Relaxed structures: Hf2ZrRh

One point defect at a time was put into Hf2ZrRh: Hf-on-Rh antisite; Zr interstitial. The perfect cell has 32 atoms. Its lattice was held, and the atoms relaxed.

Hf2ZrRh (P4/mmm), relaxed in PBEsol:
{"group": "P4/mmm", "cell": {"a": 3.253, "c": 7.248}, "sites": [["Hf", "2g", 0, 0, 0.2805], ["Rh", "1d", 0.5, 0.5, 0.5], ["Zr", "1c", 0.5, 0.5, 0]]}

A neutral Hf-on-Rh antisite in Hf2ZrRh (P4/mmm), 32-atom cell, relaxed in r2SCAN:
{"group": "I4/mmm", "cell": {"a": 9.272, "c": 14.711}, "sites": [["Hf", "2a", 0, 0, 0], ["Hf", "16n", 0, 0.247, 0.3898], ["Hf", "16n", 0, 0.2612, 0.109], ["Rh", "2b", 0, 0, 0.5], ["Rh", "4c", 0, 0.5, 0], ["Rh", "8h", 0.2467, 0.2467, 0.5], ["Zr", "4d", 0, 0.5, 0.25], ["Zr", "4e", 0, 0, 0.2437], ["Zr", "8f", 0.25, 0.25, 0.25]]}

A neutral Hf-on-Rh antisite in Hf2ZrRh (P4/mmm), 32-atom cell, relaxed in PBEsol:
{"group": "I4/mmm", "cell": {"a": 9.202, "c": 14.497}, "sites": [["Hf", "2a", 0, 0, 0], ["Hf", "16n", 0, 0.2476, 0.389], ["Hf", "16n", 0, 0.26, 0.1102], ["Rh", "2b", 0, 0, 0.5], ["Rh", "4c", 0, 0.5, 0], ["Rh", "8h", 0.247, 0.247, 0.5], ["Zr", "4d", 0, 0.5, 0.25], ["Zr", "4e", 0, 0, 0.2447], ["Zr", "8f", 0.25, 0.25, 0.25]]}

A neutral Zr interstitial in Hf2ZrRh (P4/mmm), 32-atom cell, relaxed in r2SCAN:
33
Lattice="-6.5561 6.5561 0 -6.5561 -6.5561 0 -6.5561 0 7.3557" pbc="T T T"
Zr -8.024 -4.655 0.332
Hf -9.874 0.094 1.84
Hf -6.563 0.083 1.917
Hf -6.716 3.274 1.945
Hf -6.319 -3.179 2.035
Hf -3.342 0.134 2.005
Hf -9.842 3.381 1.966
Hf -9.981 -3.113 2.11
Hf -13.188 0.015 2.074
Rh -7.914 -1.732 3.271
Rh -8.336 1.641 3.513
Rh -8.182 -4.861 3.633
Rh -11.908 -1.781 3.557
Rh -4.919 -1.542 3.64
Rh -5.088 1.649 3.609
Rh -8.335 4.999 3.599
Zr -11.437 1.568 3.998
Hf -9.82 -0.842 4.545
Hf -9.928 -3.513 5.231
Hf -16.517 0.038 5.24
Hf -6.733 0.092 5.212
Hf -13.247 -3.31 5.262
Hf -13.358 -0.037 5.267
Hf -13.247 3.433 5.254
Hf -9.798 3.469 5.269
Rh -9.446 0.882 6.108
Zr -11.431 -1.571 7.169
Zr -11.572 -4.895 7.294
Zr -14.787 -1.589 7.315
Zr -8.256 -1.571 7.325
Zr -14.866 1.684 7.265
Zr -11.595 1.806 7.333
Zr -11.599 5.032 7.303

A neutral Zr interstitial in Hf2ZrRh (P4/mmm), 32-atom cell, relaxed in PBEsol:
33
Lattice="-6.5067 6.5067 0 -6.5067 -6.5067 0 -6.5067 0 7.2483" pbc="T T T"
Zr -5.032 1.818 0.005
Zr -7.954 -4.606 0.326
Hf -9.794 0.067 1.798
Hf -6.523 0.078 1.887
Hf -6.683 3.249 1.911
Hf -9.776 3.359 1.917
Hf -6.261 -3.148 1.968
Hf -13.095 0.015 2.022
Hf -3.319 0.134 1.961
Hf -9.898 -3.099 2.068
Rh -7.842 -1.746 3.249
Rh -11.824 -1.763 3.492
Rh -8.278 1.652 3.489
Rh -8.107 -4.829 3.576
Rh -4.879 -1.531 3.589
Rh -5.064 1.643 3.552
Rh -8.264 4.955 3.553
Zr -11.335 1.564 3.866
Hf -9.749 -0.83 4.47
Hf -6.686 0.093 5.143
Hf -9.85 -3.478 5.163
Hf -13.147 -3.269 5.207
Hf -16.376 0.04 5.162
Hf -13.211 -0.01 5.215
Hf -13.124 3.385 5.202
Hf -9.745 3.435 5.231
Rh -9.444 0.857 6.068
Zr -11.341 -1.549 7.064
Zr -11.476 -4.88 7.176
Zr -14.662 -1.571 7.213
Zr -8.191 -1.559 7.207
Zr -14.753 1.661 7.156
Zr -11.515 4.983 7.19
